Relaxed structures: In3GaAl2P6

One point defect at a time was put into In3GaAl2P6: Ga-on-Al antisite (site 1 of 2); Al-on-P antisite (site 3 of 6); Ga-on-In antisite (site 2 of 3). The perfect cell has 24 atoms. Its lattice was held, and the atoms relaxed.

A neutral Ga-on-Al antisite (site 1 of 2) in In3GaAl2P6 (Pm), 24-atom cell, relaxed in r2SCAN (VASP):
24
Lattice="5.6803 4.0094 0.0003 -5.6803 4.0094 -0.0003 0.0006 4.0094 12.0543" pbc="T T T"
P 1.308 2.005 0.142
Al -0.017 4.009 0.086
P 1.308 6.014 0.142
Ga -0.019 8.019 0.086
P -1.528 4.009 1.906
P 4.151 4.009 1.91
Ga -2.86 6.012 1.981
Ga 2.82 6.016 1.982
In -0.004 4.009 3.958
P -4.13 6.015 3.99
P 1.551 6.013 3.99
In -0.002 8.019 3.957
P -1.54 4.009 5.99
Al -2.827 6.014 5.972
Al 2.853 6.014 5.973
P -1.54 8.019 5.989
P -4.141 6.014 7.934
P 1.539 6.015 7.934
In 0.011 4.009 8.004
In 0.01 8.019 8.001
In -2.843 6.016 10.136
In 2.837 6.012 10.136
P -1.303 8.019 10.173
P 4.373 8.019 10.173

A neutral Ga-on-Al antisite (site 1 of 2) in In3GaAl2P6 (Pm), 24-atom cell, relaxed in PBEsol (VASP):
24
Lattice="5.6587 4.002 0.0003 -5.6587 4.002 -0.0003 0.0007 4.002 12.0275" pbc="T T T"
P 1.306 1.996 0.141
Al -0.013 4.002 0.085
P 1.306 6.008 0.141
Ga -0.016 8.004 0.088
P -1.525 4.002 1.906
P 4.133 4.002 1.905
Ga -2.847 6.001 1.976
Ga 2.812 6.005 1.977
In -0.005 4.002 3.947
In -0.003 8.004 3.945
P -4.119 6.004 3.976
P 1.54 6.002 3.976
P -1.529 4.002 5.977
Al -2.817 6.003 5.959
Al 2.842 6.003 5.959
P -1.529 8.004 5.974
P -4.128 6.003 7.923
P 1.531 6.003 7.924
In 0.01 4.002 7.989
In 0.009 8.004 7.983
In -2.832 6.004 10.114
In 2.827 6.002 10.114
P -1.301 8.004 10.146
P 4.355 8.004 10.151

A neutral Al-on-P antisite (site 3 of 6) in In3GaAl2P6 (Pm), 24-atom cell, relaxed in r2SCAN (VASP):
24
Lattice="5.6803 4.0094 0.0003 -5.6803 4.0094 -0.0003 0.0006 4.0094 12.0543" pbc="T T T"
Al -5.667 4.009 0.026
P 1.319 2.004 0.145
P 1.319 6.015 0.145
Al 0.013 4.009 0.157
P 4.147 4.009 1.777
P -1.503 4.009 1.948
Ga -2.825 6.011 1.963
Ga 2.856 6.017 1.964
In -0.087 8.019 3.848
In 0.057 4.009 3.948
P -4.11 5.984 3.953
P 1.57 6.044 3.953
P -1.448 4.009 5.986
Al -2.932 5.816 5.974
Al 2.748 6.212 5.974
Al -1.546 8.019 5.978
In 0.072 4.009 8.001
P -4.152 5.963 7.958
P 1.528 6.065 7.958
In -0.125 8.019 8.145
In -2.83 5.994 10.146
In 2.85 6.034 10.147
P 4.406 8.019 10.128
P -1.337 8.019 10.32

A neutral Al-on-P antisite (site 3 of 6) in In3GaAl2P6 (Pm), 24-atom cell, relaxed in PBEsol (VASP):
24
Lattice="5.6587 4.002 0.0003 -5.6587 4.002 -0.0003 0.0007 4.002 12.0275" pbc="T T T"
Al -5.641 4.002 0.028
P 1.32 1.999 0.143
P 1.32 6.004 0.143
Al 0.019 4.002 0.159
P 4.124 4.002 1.778
P -1.502 4.002 1.948
Ga -2.814 5.999 1.959
Ga 2.845 6.007 1.96
In -0.087 8.004 3.838
In 0.059 4.002 3.937
P -4.104 5.968 3.938
P 1.555 6.038 3.938
P -1.431 4.002 5.973
Al -2.92 5.808 5.958
Al 2.738 6.198 5.959
Al -1.551 8.004 5.968
P -4.138 5.95 7.949
P 1.521 6.056 7.949
In 0.076 4.002 7.986
In -0.117 8.004 8.122
In -2.818 5.984 10.124
In 2.841 6.022 10.124
P 4.385 8.004 10.103
P -1.332 8.004 10.291

A neutral Ga-on-In antisite (site 2 of 3) in In3GaAl2P6 (Pm), 24-atom cell, relaxed in r2SCAN (VASP):
24
Lattice="5.6803 4.0094 0.0003 -5.6803 4.0094 -0.0003 0.0006 4.0094 12.0543" pbc="T T T"
Al 5.671 4.009 0.013
P 1.323 2.006 0.124
Al -0.007 4.009 0.1
P 1.323 6.013 0.124
P -1.506 4.009 1.947
P 4.165 4.009 1.861
Ga -2.853 6.013 1.983
Ga 2.827 6.016 1.983
In -0.003 8.019 3.936
In -0.004 4.009 4.038
P -4.115 6.009 4.006
P 1.565 6.019 4.006
Al -2.834 6.019 6.014
Al 2.846 6.01 6.015
P -1.539 8.019 5.983
P -1.5 4.009 6.14
P 1.438 5.915 7.932
P -4.242 6.113 7.931
Ga 0.008 4.009 8.004
In 0.006 8.019 8.005
P 4.424 8.019 10.035
In -2.842 6.011 10.088
In 2.839 6.017 10.088
P -1.305 8.019 10.186

A neutral Ga-on-In antisite (site 2 of 3) in In3GaAl2P6 (Pm), 24-atom cell, relaxed in PBEsol (VASP):
24
Lattice="5.6587 4.002 0.0003 -5.6587 4.002 -0.0003 0.0007 4.002 12.0275" pbc="T T T"
Al 5.651 4.002 0.011
P 1.325 2.002 0.123
Al -0.004 4.002 0.101
P 1.325 6.002 0.123
P -1.503 4.002 1.949
P 4.146 4.002 1.86
Ga -2.84 6.001 1.979
Ga 2.819 6.005 1.98
In -0.003 8.004 3.924
In -0.005 4.002 4.03
P -4.105 5.998 3.993
P 1.554 6.008 3.993
Al -2.823 6.006 6.001
Al 2.836 6 6.001
P -1.528 8.004 5.967
P -1.489 4.002 6.126
P 1.43 5.904 7.92
P -4.228 6.102 7.92
Ga 0.007 4.002 7.988
In 0.007 8.004 7.987
P 4.401 8.004 10.008
In -2.832 6 10.066
In 2.827 6.006 10.066
P -1.302 8.004 10.158
